Relaxed structures: MgBi4O8

In MgBi4O8, every Bi atom was replaced by P, As or Sb. Each began in the structure of MgBi4O8, and the atoms and the lattice relaxed within its symmetry.

MgP4O8 (P-1), unstable to distortion according to a learned potential, relaxed in PBEsol (doubtful: two programs disagree under PBEsol):
{"group": "P-1", "cell": {"a": 5.693, "b": 5.807, "c": 6.2, "alpha": 62.17, "beta": 73.78, "gamma": 69.3}, "sites": [["Mg", "1d", 0.5, 0, 0], ["O", "2i", 0.15, 0.2687, 0.8646], ["O", "2i", 0.1628, 0.8243, 0.7536], ["O", "2i", 0.2258, 0.8132, 0.1481], ["O", "2i", 0.4084, 0.083, 0.3272], ["P", "1a", 0, 0, 0], ["P", "1c", 0, 0.5, 0], ["P", "2i", 0.4293, 0.781, 0.5846]]}

MgP4O8 (P-1), unstable to distortion according to a learned potential, relaxed in r2SCAN+D3(BJ)-ATM:
{"group": "P-1", "cell": {"a": 5.688, "b": 5.816, "c": 6.149, "alpha": 62.74, "beta": 74.1, "gamma": 69.07}, "sites": [["Mg", "1d", 0.5, 0, 0], ["O", "2i", 0.1466, 0.2711, 0.8667], ["O", "2i", 0.1579, 0.8379, 0.7457], ["O", "2i", 0.2285, 0.8154, 0.1424], ["O", "2i", 0.4124, 0.0797, 0.3257], ["P", "1a", 0, 0, 0], ["P", "1c", 0, 0.5, 0], ["P", "2i", 0.4254, 0.7858, 0.5854]]}

MgP4O8 (P-1), unstable to distortion according to a learned potential, relaxed in HSE06:
{"group": "P-1", "cell": {"a": 5.736, "b": 5.8, "c": 6.266, "alpha": 65.0, "beta": 72.85, "gamma": 70.39}, "sites": [["Mg", "1d", 0.5, 0, 0], ["O", "2i", 0.1507, 0.2689, 0.8753], ["O", "2i", 0.1588, 0.8386, 0.75], ["O", "2i", 0.2213, 0.8254, 0.1312], ["O", "2i", 0.4165, 0.0666, 0.3355], ["P", "1a", 0, 0, 0], ["P", "1c", 0, 0.5, 0], ["P", "2i", 0.4242, 0.7898, 0.5858]]}

MgAs4O8 (P-1), unstable to distortion according to a learned potential, relaxed in PBEsol (doubtful: two programs disagree under PBEsol):
{"group": "P-1", "cell": {"a": 5.74, "b": 5.948, "c": 6.983, "alpha": 91.43, "beta": 113.83, "gamma": 118.22}, "sites": [["As", "1a", 0, 0, 0], ["As", "1e", 0.5, 0.5, 0], ["As", "2i", 0.2901, 0.8786, 0.6841], ["Mg", "1c", 0, 0.5, 0], ["O", "2i", 0.1894, 0.0825, 0.8156], ["O", "2i", 0.2078, 0.6137, 0.8037], ["O", "2i", 0.2345, 0.3381, 0.1498], ["O", "2i", 0.2914, 0.9161, 0.1747]]}

MgAs4O8 (P-1), unstable to distortion according to a learned potential, relaxed in r2SCAN+D3(BJ)-ATM:
{"group": "P-1", "cell": {"a": 5.693, "b": 5.916, "c": 6.87, "alpha": 91.74, "beta": 113.91, "gamma": 117.93}, "sites": [["As", "1a", 0, 0, 0], ["As", "1e", 0.5, 0.5, 0], ["As", "2i", 0.287, 0.8766, 0.6775], ["Mg", "1c", 0, 0.5, 0], ["O", "2i", 0.1881, 0.0797, 0.8135], ["O", "2i", 0.2068, 0.6147, 0.8002], ["O", "2i", 0.2348, 0.3373, 0.1516], ["O", "2i", 0.2937, 0.917, 0.1757]]}

MgAs4O8 (P-1), unstable to distortion according to a learned potential, relaxed in HSE06 (doubtful: it relaxed to a cell whose proportions differ from the given one's by over 8%):
{"group": "P-1", "cell": {"a": 5.679, "b": 5.93, "c": 7.731, "alpha": 89.99, "beta": 68.76, "gamma": 62.16}, "sites": [["As", "1a", 0, 0, 0], ["As", "1e", 0.5, 0.5, 0], ["As", "2i", 0.3223, 0.0964, 0.2741], ["Mg", "1c", 0, 0.5, 0], ["O", "2i", 0.211, 0.9057, 0.1579], ["O", "2i", 0.2162, 0.6771, 0.8737], ["O", "2i", 0.2316, 0.3663, 0.1687], ["O", "2i", 0.2766, 0.094, 0.8478]]}

MgSb4O8 (P-1), unstable to distortion according to a learned potential, relaxed in r2SCAN+D3(BJ)-ATM:
{"group": "P-1", "cell": {"a": 6.001, "b": 6.032, "c": 6.444, "alpha": 113.26, "beta": 109.64, "gamma": 102.43}, "sites": [["Mg", "1c", 0, 0.5, 0], ["O", "2i", 0.1918, 0.3876, 0.2471], ["O", "2i", 0.2048, 0.965, 0.7931], ["O", "2i", 0.2236, 0.8949, 0.2109], ["O", "2i", 0.2807, 0.5094, 0.873], ["Sb", "1a", 0, 0, 0], ["Sb", "1g", 0, 0.5, 0.5], ["Sb", "2i", 0.4372, 0.2191, 0.7474]]}

MgSb4O8 (P-1), held on the lattice of MgBi4O8, relaxed in r2SCAN:
{"group": "P-1", "cell": {"a": 6.263, "b": 6.269, "c": 6.454, "alpha": 110.48, "beta": 111.83, "gamma": 104.56}, "sites": [["Mg", "1c", 0, 0.5, 0], ["O", "2i", 0.0181, 0.6893, 0.7917], ["O", "2i", 0.0689, 0.8659, 0.25], ["O", "2i", 0.4053, 0.1812, 0.2069], ["O", "2i", 0.4112, 0.6364, 0.133], ["Sb", "1a", 0, 0, 0], ["Sb", "1f", 0.5, 0, 0.5], ["Sb", "2i", 0.3195, 0.5334, 0.7541]]}

MgSb4O8 (P-1), held on the lattice of MgBi4O8, relaxed in r2SCAN+D3(BJ)-ATM:
{"group": "P-1", "cell": {"a": 6.235, "b": 6.253, "c": 6.422, "alpha": 110.64, "beta": 111.5, "gamma": 104.75}, "sites": [["Mg", "1c", 0, 0.5, 0], ["O", "2i", 0.0197, 0.6883, 0.7906], ["O", "2i", 0.0664, 0.8657, 0.2501], ["O", "2i", 0.4054, 0.1824, 0.2087], ["O", "2i", 0.4103, 0.6371, 0.1329], ["Sb", "1a", 0, 0, 0], ["Sb", "1f", 0.5, 0, 0.5], ["Sb", "2i", 0.3177, 0.5302, 0.7515]]}
